Computed properties of Sc4Pd3PtSb4 (P-43m)

Sc4Pd3PtSb4 was modelled from ScNiSb (F-43m) by replacing Ni by Pd, then replacing 25% of the Pd by Pt in an ordered pattern.

Method
Our DFT code relaxed the cell in PBEsol, with our DFT code's soft PAW datasets, plane waves to 420 eV, Gaussian smearing of 0.02 eV. That geometry also served for the hybrid HSE06 (VASP). A copy was also relaxed with the machine-learned potential MACE-MPA-0 and r2SCAN (our DFT code).

Computing times, on virtual CPUs of a shared Intel Xeon (Granite Rapids) server
Method | k-points | One run
PBEsol (our DFT code) | 4×4×4 | 75 s on 1 CPU
r2SCAN (our DFT code) | 4×4×4 | 61 s on 1 CPU
HSE06 (VASP) | 2×2×2 | not given
MACE-MPA-0 | n/a | under 1 s on 1 CPU
One run is the wall time to compute the 12-atom cell from scratch, at fixed geometry with those k-points, plus any analysis of its bands, orbitals and charges, which differs between methods.

Spin-orbit coupling is left out of the properties listed below, though the crystal holds Pt.

Structure
data_Sc4Pd3PtSb4
_symmetry_space_group_name_H-M 'P-43m'
_symmetry_Int_Tables_number 215
_cell_length_a 6.297
_cell_length_b 6.297
_cell_length_c 6.297
_cell_angle_alpha 90
_cell_angle_beta 90
_cell_angle_gamma 90
loop_
_atom_site_label
_atom_site_fract_x
_atom_site_fract_y
_atom_site_fract_z
Sc1 0.2492 0.2492 0.7508
Pt1 0 0 0
Pd1 0 0.5 0.5
Sb1 0.2512 0.2512 0.2512

Properties
Band gap (eV): PBEsol gives 0.17, HSE06 gives 0.39, r2SCAN gives 0.22
Formation energy (eV/atom): PBEsol gives −1.101, MACE-MPA-0 gives −1.075, r2SCAN gives −1.193
Volume per atom (Å³): PBEsol gives 20.81, MACE-MPA-0 gives 21.54, r2SCAN gives 21.29
Bulk modulus (GPa): PBEsol gives 114, MACE-MPA-0 gives 100, r2SCAN gives 112
Shear modulus (GPa): PBEsol gives 53, MACE-MPA-0 gives 39, r2SCAN gives 53
Debye temperature from elasticity (K): PBEsol gives 314, MACE-MPA-0 gives 273, r2SCAN gives 315

The PBEsol gap is so narrow that the bands may be crossed or inverted.

Stability
At 0 K, PBEsol finds no imaginary vibration at the zone centre.